Relaxed structures: BeO

In BeO, a fraction x of the O atoms was replaced by S. Every composition used one cell of 8 atoms with 4 of these sites, and the atoms and the lattice relaxed.

Be4S3O (Cm), unstable to distortion according to a learned potential, relaxed in PBEsol (VASP):
{"group": "Cm", "cell": {"a": 12.026, "b": 3.272, "c": 5.613, "beta": 117.77}, "sites": [["Be", "2a", 0.0273, 0, 0.3676], ["Be", "2a", 0.2322, 0.5, 0.4304], ["Be", "2a", 0.2453, 0, 0.8652], ["Be", "2a", 0.4996, 0, 0.8325], ["O", "2a", 0.1862, 0, 0.5267], ["S", "2a", 0.1896, 0.5, 0.0112], ["S", "2a", 0.4288, 0.5, 0.5993], ["S", "2a", 0.4471, 0, 0.1231]]}
